Crystal record: NiCo2HfO6 (R3)

NiCo2HfO6 was modelled from NiCr2TiO6 (R3) by replacing Cr by Co, then replacing Ti by Hf. Relaxed with PBEsol (VASP) in place of PBEsol (our DFT code), this cell has proportions that differ by 4%, so its geometry is uncertain.

PBEsol: plane-wave DFT (our DFT code), gave the structure
HSE06: hybrid DFT (our DFT code), relaxed for itself
PET-OMat-S: machine-learned potential, relaxed for itself

Computing times, on virtual CPUs of a shared AMD EPYC server
Method | k-points | One run
PBEsol (our DFT code) | 7×7×7 | 2.1 min on 1 CPU
r2SCAN (our DFT code) | 7×7×7 | 2 min on 1 CPU
TASK (VASP) | 7×7×7 | not given
PBE0 (our DFT code) | 3×3×3 | 1.8 min on 1 CPU
HSE06 (our DFT code) | 3×3×3 | 94 s on 1 CPU
PET-OMat-S | n/a | under 1 s on 1 CPU
One run is the wall time to compute the 10-atom cell from scratch, at fixed geometry with those k-points, plus any analysis of its bands, orbitals and charges, which differs between methods. Semilocal runs correct the energies, forces and stresses of PBE0 (our DFT code) and HSE06 (our DFT code) for a coarse k-mesh, and a single run's time leaves them out.

The HSE06 k-mesh is coarse, which can put its gap about 0.05 eV off. Bulk NiCo2HfO6 was computed with one antiparallel order, which can lower its symmetry. At its relaxed geometry under PBEsol, the parallel order ends within 15 meV per magnetic atom, so the true order is left open.

Band gap (eV): PBEsol gives 0.31, HSE06 gives 2.95
Formation energy (eV/atom): PBEsol gives −1.632, HSE06 gives −1.939
Spin moment per atom (μB): PBEsol gives 0.20, HSE06 gives 0.20
Volume per atom (Å³): PBEsol gives 9.51, HSE06 gives 9.62, PET-OMat-S gives 9.93

In PBEsol the valence edge is mainly O p, Co d and Ni d; the conduction edge is mainly Co d and O p. In VASP, PBEsol gives a band gap of 0.00 eV. TASK in the program VASP disagrees on the spin moment per atom, giving 0.55 μB. LDA in the program VASP disagrees on the spin moment per atom, giving 0.00 μB. Local-orbital PBEsol in the program CP2K has no result, as it didn't converge within the allowed steps. PBEsol+DMFT in the program w2dynamics has no result, as it moved more charge than its fixed density allows.

At 0 K, PBEsol finds no imaginary vibration at the zone centre, though r2SCAN in our DFT code finds it unstable, with imaginary vibration at the zone centre (down to 433i cm⁻¹).

Trigonal, R3 (No. 146, hexagonal axes), with a = 4.979 Å, c = 13.292 Å
O 9b (0.3160, 0.0368, 0.1050), 9b (0.3135, 0.3530, 0.2732)
Hf 3a (0, 0, 0.4917)
Co 3a (0, 0, 0.2036), 3a (0, 0, 0.6981)
Ni 3a (0, 0, 0.0016)